Computed properties of Cr3Mn3Zn2C2 (P4mm)

The starting structure is that of Mn3ZnC (Pm-3m), with half of the Mn replaced by Cr in one ordered arrangement.

How was it computed?
VASP relaxed the cell in PBE, with PBE PAW potentials (C, Cr_pv, Mn_pv, Zn), a 520 eV cutoff, Gaussian smearing of 0.1 eV. A copy was also relaxed with the machine-learned potential MACE-MPA-0 and r2SCAN+rVV10 (our DFT code).

Computing times, on virtual CPUs of a shared Intel Xeon (Granite Rapids) server
Method | k-points | One run
PBE (VASP) | 9×9×4 | not given
r2SCAN+rVV10 (our DFT code) | 9×9×4 | 2 min on 4 CPUs
MACE-MPA-0 | n/a | under 1 s on 1 CPU
One run is the wall time to compute the 10-atom cell from scratch, at fixed geometry with those k-points, plus any analysis of its bands, orbitals and charges, which differs between methods.

The formation energy's elemental references include diamond-cubic C and antiferromagnetic fcc Mn. The spins were started parallel, and another order may lie lower.

What does the calculation predict?
Formation energy (eV/atom): PBE gives 0.036, MACE-MPA-0 gives −0.011
Spin moment per atom (μB): PBE gives 1.07, r2SCAN+rVV10 gives 1.72
Volume per atom (Å³): PBE gives 11.62, MACE-MPA-0 gives 11.57
Bulk modulus (GPa): MACE-MPA-0 gives 149

It has no band gap in PBE, and the states at the Fermi level are mainly Cr d and Mn d. PBEsol in our DFT code disagrees on the spin moment per atom, giving 0.50 μB.

What is known of its stability?
At 0 K, MACE-MPA-0 finds no imaginary vibration in a supercell of 40 atoms. In PBE another ordering, of space group P-4m2, lies 5 meV/atom lower.

Where are the atoms?
data_Cr3Mn3Zn2C2
_symmetry_space_group_name_H-M 'P4mm'
_symmetry_Int_Tables_number 99
_cell_length_a 3.861
_cell_length_b 3.861
_cell_length_c 7.796
_cell_angle_alpha 90
_cell_angle_beta 90
_cell_angle_gamma 90
loop_
_atom_site_label
_atom_site_fract_x
_atom_site_fract_y
_atom_site_fract_z
C1 0.5 0.5 0.25
C2 0.5 0.5 0.7504
Cr1 0.5 0.5 0.5007
Cr2 0 0.5 0.7508
Mn1 0.5 0.5 0.0004
Mn2 0 0.5 0.2488
Zn1 0 0 0.9987
Zn2 0 0 0.5005